Relaxed structures: GeTe

In GeTe, a fraction x of the Te atoms was replaced by Se. Every composition used one cell of 8 atoms with 4 of these sites, and the atoms and the lattice relaxed.

GeTe (Fm-3m), relaxed in vdW-DF3-opt2 (Quantum ESPRESSO):
{"group": "Fm-3m", "cell": {"a": 5.974}, "sites": [["Ge", "4a", 0, 0, 0], ["Te", "4b", 0, 0, 0.5]]}

Ge4Te3Se (Pm-3m), unstable to distortion according to a learned potential, relaxed in r2SCAN+rVV10 (VASP):
{"group": "Pm-3m", "cell": {"a": 5.863}, "sites": [["Ge", "1a", 0, 0, 0], ["Ge", "3c", 0, 0.5, 0.5], ["Se", "1b", 0.5, 0.5, 0.5], ["Te", "3d", 0, 0, 0.5]]}

Ge4Te3Se (Pm-3m), unstable to distortion according to a learned potential, relaxed in rev-vdW-DF2 (VASP):
{"group": "Pm-3m", "cell": {"a": 5.908}, "sites": [["Ge", "1a", 0, 0, 0], ["Ge", "3c", 0, 0.5, 0.5], ["Se", "1b", 0.5, 0.5, 0.5], ["Te", "3d", 0, 0, 0.5]]}

Ge4Te3Se (Pm-3m), unstable to distortion according to a learned potential, relaxed in LDA (SIESTA):
{"group": "Pm-3m", "cell": {"a": 5.822}, "sites": [["Ge", "1a", 0, 0, 0], ["Ge", "3c", 0, 0.5, 0.5], ["Se", "1b", 0.5, 0.5, 0.5], ["Te", "3d", 0, 0, 0.5]]}

Ge2TeSe (P4/mmm), relaxed in r2SCAN+rVV10 (VASP):
{"group": "P4/mmm", "cell": {"a": 4.081, "c": 5.779}, "sites": [["Ge", "1b", 0, 0, 0.5], ["Ge", "1c", 0.5, 0.5, 0], ["Se", "1a", 0, 0, 0], ["Te", "1d", 0.5, 0.5, 0.5]]}

Ge2TeSe (P4/mmm), relaxed in vdW-DF3-opt2 (Quantum ESPRESSO):
{"group": "P4/mmm", "cell": {"a": 4.104, "c": 5.812}, "sites": [["Ge", "1b", 0, 0, 0.5], ["Ge", "1c", 0.5, 0.5, 0], ["Se", "1a", 0, 0, 0], ["Te", "1d", 0.5, 0.5, 0.5]]}

Ge2TeSe (P4/mmm), relaxed in LDA (GPAW):
{"group": "P4/mmm", "cell": {"a": 4.018, "c": 5.686}, "sites": [["Ge", "1b", 0, 0, 0.5], ["Ge", "1c", 0.5, 0.5, 0], ["Se", "1a", 0, 0, 0], ["Te", "1d", 0.5, 0.5, 0.5]]}

Ge4TeSe3 (Pm-3m), unstable to distortion according to a learned potential, relaxed in rev-vdW-DF2 (VASP):
{"group": "Pm-3m", "cell": {"a": 5.727}, "sites": [["Ge", "1a", 0, 0, 0], ["Ge", "3c", 0, 0.5, 0.5], ["Se", "3d", 0, 0, 0.5], ["Te", "1b", 0.5, 0.5, 0.5]]}

Ge4TeSe3 (Pm-3m), unstable to distortion according to a learned potential, relaxed in LDA (SIESTA):
{"group": "Pm-3m", "cell": {"a": 5.658}, "sites": [["Ge", "1a", 0, 0, 0], ["Ge", "3c", 0, 0.5, 0.5], ["Se", "3d", 0, 0, 0.5], ["Te", "1b", 0.5, 0.5, 0.5]]}

GeSe (Fm-3m), relaxed in r2SCAN+rVV10 (VASP):
{"group": "Fm-3m", "cell": {"a": 5.578}, "sites": [["Ge", "4a", 0, 0, 0], ["Se", "4b", 0, 0, 0.5]]}

GeSe (Fm-3m), relaxed in LDA (GPAW):
{"group": "Fm-3m", "cell": {"a": 5.498}, "sites": [["Ge", "4a", 0, 0, 0], ["Se", "4b", 0, 0, 0.5]]}
